Relaxed structures: LaNi3Zn2

The outermost plane of Ni on both faces of a (110) film of LaNi3Zn2 was replaced by Co, Cu or Pt. The film has 24 atoms in its cell. They relaxed, at the in-plane lattice that an earlier step gave it.

A (110) film of LaNi3Zn2, about 12 Å thick (on the ordered crystal's own axes), relaxed in PBEsol:
24
Lattice="4.9568 0 0 0 6.1852 0 0 0 24.6974" pbc="T T F"
Ni 1.239 2.273 6.949
La 3.718 1.177 7.547
Zn 0.027 4.263 7.9
Zn 2.451 4.263 7.9
Ni 1.239 0.105 8.687
Ni 1.239 2.531 9.178
Ni 3.718 5.475 9.591
Ni 3.718 3.053 9.667
Zn 2.486 1.095 10.645
Zn 4.95 1.095 10.645
La 1.239 4.308 11.163
Ni 3.718 2.714 12.061
Ni 1.239 1.698 12.637
La 3.718 0.104 13.535
Zn 0.007 3.317 14.052
Zn 2.471 3.317 14.052
Ni 1.239 1.359 15.031
Ni 1.239 5.122 15.106
Ni 3.718 1.881 15.519
Ni 3.718 4.307 16.01
Zn 2.505 0.148 16.798
Zn 4.93 0.148 16.798
La 1.239 3.235 17.151
Ni 3.718 2.139 17.748

A (110) film of LaNi3Zn2, about 12 Å thick (on the ordered crystal's own axes), with Co for the outermost Ni, spin-polarized, relaxed in PBEsol:
24
Lattice="4.9568 0 0 0 6.1852 0 0 0 23.7993" pbc="T T F"
Co 1.239 2.18 6.624
La 3.718 1.207 7.07
Zn 0.031 4.242 7.468
Zn 2.448 4.242 7.468
Ni 1.239 0.124 8.197
Ni 1.239 2.526 8.807
Ni 3.718 5.449 9.157
Ni 3.718 3.045 9.259
Zn 2.494 1.06 10.197
Zn 4.941 1.06 10.197
La 1.239 4.329 10.735
Ni 3.718 2.684 11.641
Ni 1.239 1.728 12.158
La 3.718 0.083 13.064
Zn 0.016 3.352 13.603
Zn 2.463 3.352 13.603
Ni 1.239 1.367 14.54
Ni 1.239 5.148 14.643
Ni 3.718 1.886 14.992
Ni 3.718 4.288 15.602
Zn 2.509 0.169 16.332
Zn 4.926 0.169 16.332
La 1.239 3.205 16.729
Co 3.718 2.232 17.176

A (110) film of LaNi3Zn2, about 12 Å thick (on the ordered crystal's own axes), with Cu for the outermost Ni, relaxed in PBEsol:
24
Lattice="4.9568 0 0 0 6.1852 0 0 0 23.7993" pbc="T T F"
Cu 1.239 2.669 6.017
La 3.718 1.079 7.15
Zn 2.479 4.209 7.45
Zn 4.956 4.209 7.45
Ni 1.239 2.279 8.352
Ni 1.239 6.016 8.484
Ni 3.718 2.992 9.177
Ni 3.718 5.426 9.174
Zn 0.009 1.116 10.18
Zn 2.47 1.116 10.18
La 1.239 4.178 10.681
Ni 3.718 2.721 11.584
Ni 1.239 1.691 12.216
La 3.718 0.234 13.118
Zn 2.487 3.296 13.619
Zn 4.948 3.296 13.619
Ni 1.239 1.42 14.623
Ni 1.239 5.171 14.625
Ni 3.718 4.581 15.315
Ni 3.718 2.133 15.447
Zn 0.001 0.202 16.35
Zn 2.477 0.202 16.35
La 1.239 3.332 16.65
Cu 3.718 1.742 17.782

A (110) film of LaNi3Zn2, about 12 Å thick (on the ordered crystal's own axes), with Pt for the outermost Ni, relaxed in PBEsol:
24
Lattice="4.9568 0 0 0 6.1852 0 0 0 23.7993" pbc="T T F"
Pt 1.239 2.454 6.033
La 3.718 1.167 6.989
Zn 0.012 4.224 7.43
Zn 2.467 4.224 7.43
Ni 1.239 6.068 8.449
Ni 1.239 2.336 8.498
Ni 3.718 5.482 9.074
Ni 3.718 3.008 9.171
Zn 2.481 1.104 10.186
Zn 4.954 1.104 10.186
La 1.239 4.207 10.637
Ni 3.718 2.692 11.597
Ni 1.239 1.72 12.202
La 3.718 0.204 13.162
Zn 0.002 3.308 13.613
Zn 2.476 3.308 13.613
Ni 1.239 1.404 14.628
Ni 1.239 5.115 14.726
Ni 3.718 2.076 15.301
Ni 3.718 4.529 15.351
Zn 2.49 0.188 16.369
Zn 4.945 0.188 16.369
La 1.239 3.245 16.81
Pt 3.718 1.958 17.766
